Relaxed structures: Na6ZnSn2

Films of Na6ZnSn2 with (010) faces were cut to different thicknesses. Each has the bulk's composition, and bare surfaces. The in-plane lattice was held at the bulk's, and all atoms relaxed.

Na6ZnSn2 (C2/m), relaxed in PBE:
{"group": "C2/m", "cell": {"a": 10.144, "b": 5.499, "c": 9.394, "beta": 98.35}, "sites": [["Na", "4i", 0.0268, 0.5, 0.7211], ["Na", "4i", 0.1727, 0, 0.5933], ["Na", "4i", 0.2027, 0.5, 0.0653], ["Sn", "4i", 0.148, 0, 0.2512], ["Zn", "2a", 0, 0, 0]]}

The (010) surface of Na6ZnSn2 (C2/m), 5.5 Å film, relaxed in PBE:
18
Lattice="9.3916 0.004 0 -1.4782 10.0362 0 0 0 15.7496" pbc="T T F"
Na 6.609 0.809 6.242
Na 1.304 9.231 6.242
Na 0.23 2.92 6.305
Na 7.683 7.12 6.305
Na 3.483 3.419 6.654
Na 4.43 6.622 6.654
Sn 6.501 3.841 7.214
Sn 1.412 6.199 7.214
Zn 0 0 7.716
Zn -0.739 5.018 8.033
Sn 2.151 1.181 8.536
Sn 5.762 8.859 8.536
Na 5.169 1.604 9.095
Na 2.744 8.437 9.095
Na 8.422 2.102 9.445
Na -0.509 7.938 9.445
Na 2.043 4.213 9.508
Na 5.87 5.827 9.508

The (010) surface of Na6ZnSn2 (C2/m), 5.5 Å film, relaxed in r2SCAN:
18
Lattice="9.3186 0.0245 0 -1.4448 9.9089 0 0 0 15.7496" pbc="T T F"
Na 6.584 0.847 6.249
Na 1.29 9.086 6.249
Na 0.255 2.885 6.321
Na 7.619 7.049 6.321
Na 3.471 3.399 6.692
Na 4.403 6.534 6.692
Sn 6.458 3.828 7.24
Sn 1.416 6.105 7.24
Zn 0 0 7.764
Zn -0.722 4.954 7.986
Sn 2.138 1.151 8.51
Sn 5.736 8.783 8.51
Na 5.125 1.58 9.058
Na 2.749 8.353 9.058
Na 8.342 2.094 9.428
Na -0.468 7.839 9.428
Na 2.012 4.132 9.5
Na 5.861 5.802 9.5

The (010) surface of Na6ZnSn2 (C2/m), 8.2 Å film, relaxed in PBE:
27
Lattice="9.3916 0.004 0 -1.4782 10.0362 0 0 0 18.4992" pbc="T T F"
Na 0.05 2.144 6.224
Na 7.863 7.896 6.224
Na 3.24 3.549 6.412
Na 4.674 6.491 6.412
Sn 6.465 3.618 6.525
Sn 1.448 6.422 6.525
Zn -0.739 5.018 6.685
Na 6.614 0.424 6.899
Na 1.299 9.617 6.899
Zn 0 0 9.25
Sn 2.007 1.613 9.25
Na 5.027 2.23 9.25
Na 8.287 2.915 9.25
Na 1.751 4.705 9.25
Na 6.162 5.335 9.25
Na -0.374 7.126 9.25
Na 2.887 7.811 9.25
Sn 5.907 8.427 9.25
Na 6.614 0.424 11.601
Na 1.299 9.617 11.601
Zn -0.739 5.018 11.814
Sn 6.465 3.618 11.975
Sn 1.448 6.422 11.975
Na 3.24 3.549 12.087
Na 4.674 6.491 12.087
Na 0.05 2.144 12.275
Na 7.863 7.896 12.275

The (010) surface of Na6ZnSn2 (C2/m), 8.2 Å film, relaxed in r2SCAN:
27
Lattice="9.3186 0.0245 0 -1.4448 9.9089 0 0 0 18.4992" pbc="T T F"
Na 0.079 2.18 6.246
Na 7.795 7.754 6.246
Na 3.265 3.508 6.411
Na 4.609 6.425 6.411
Sn 6.432 3.631 6.565
Sn 1.441 6.303 6.565
Zn -0.722 4.954 6.719
Na 6.564 0.489 6.903
Na 1.31 9.444 6.903
Zn 0 0 9.25
Sn 2.016 1.537 9.25
Na 4.995 2.24 9.25
Na 8.23 2.891 9.25
Na 1.725 4.603 9.25
Na 6.149 5.331 9.25
Na -0.356 7.042 9.25
Na 2.879 7.694 9.25
Sn 5.857 8.397 9.25
Na 6.564 0.489 11.596
Na 1.31 9.444 11.596
Zn -0.722 4.954 11.78
Sn 6.432 3.631 11.934
Sn 1.441 6.303 11.934
Na 3.265 3.508 12.088
Na 4.609 6.425 12.088
Na 0.079 2.18 12.253
Na 7.795 7.754 12.253

The (010) surface of Na6ZnSn2 (C2/m), 11.0 Å film, relaxed in PBE:
36
Lattice="9.3916 0.004 0 -1.4782 10.0362 0 0 0 21.2488" pbc="T T F"
Na 0.109 2.249 6.311
Na 7.805 7.791 6.311
Na 6.615 0.467 6.621
Na 3.281 3.54 6.563
Na 4.633 6.5 6.563
Na 1.299 9.574 6.621
Sn 6.462 3.63 6.672
Sn 1.451 6.41 6.672
Zn -0.739 5.018 6.826
Zn 0 0 9.045
Sn 2.09 1.548 8.999
Sn 5.823 8.492 8.999
Na 5.212 1.866 9.229
Na 2.701 8.174 9.229
Na 8.31 2.947 9.28
Na -0.397 7.093 9.28
Na 1.877 4.762 9.442
Na 6.036 5.278 9.442
Na 6.775 0.26 11.807
Na 1.138 9.78 11.807
Na 0.342 2.075 11.969
Na 3.44 3.156 12.02
Na 4.473 6.884 12.02
Na 7.571 7.965 11.969
Sn 6.562 3.474 12.25
Zn -0.739 5.018 12.204
Sn 1.351 6.566 12.25
Zn 0 0 14.423
Sn 2.191 1.392 14.577
Na 2.038 4.556 14.628
Na 5.875 5.485 14.628
Sn 5.723 8.648 14.577
Na 5.372 1.482 14.686
Na 2.541 8.559 14.686
Na 8.544 2.773 14.938
Na -0.63 7.267 14.938

The (010) surface of Na6ZnSn2 (C2/m), 11.0 Å film, relaxed in r2SCAN:
36
Lattice="9.3186 0.0245 0 -1.4448 9.9089 0 0 0 21.2488" pbc="T T F"
Na 0.153 2.299 6.358
Na 7.721 7.635 6.358
Na 3.304 3.499 6.615
Na 4.569 6.434 6.615
Na 6.577 0.538 6.656
Sn 6.431 3.647 6.733
Sn 1.443 6.286 6.733
Na 1.297 9.395 6.656
Zn -0.722 4.954 6.917
Zn 0 0 9.027
Sn 2.082 1.48 9.013
Sn 5.792 8.453 9.013
Na 5.168 1.866 9.239
Na 2.706 8.067 9.239
Na 8.229 2.898 9.307
Na -0.355 7.035 9.307
Na 1.833 4.662 9.452
Na 6.04 5.271 9.452
Na 6.763 0.317 11.797
Na 1.111 9.617 11.797
Na 0.368 2.081 11.942
Na 7.506 7.852 11.942
Na 3.429 3.113 12.01
Na 4.445 6.82 12.01
Sn 6.514 3.498 12.236
Zn -0.722 4.954 12.222
Sn 1.36 6.435 12.236
Zn 0 0 14.332
Sn 2.165 1.332 14.516
Sn 5.708 8.602 14.516
Na 5.292 1.48 14.634
Na 2.019 4.441 14.593
Na 5.855 5.492 14.593
Na 2.582 8.454 14.634
Na 8.443 2.68 14.891
Na -0.57 7.253 14.891
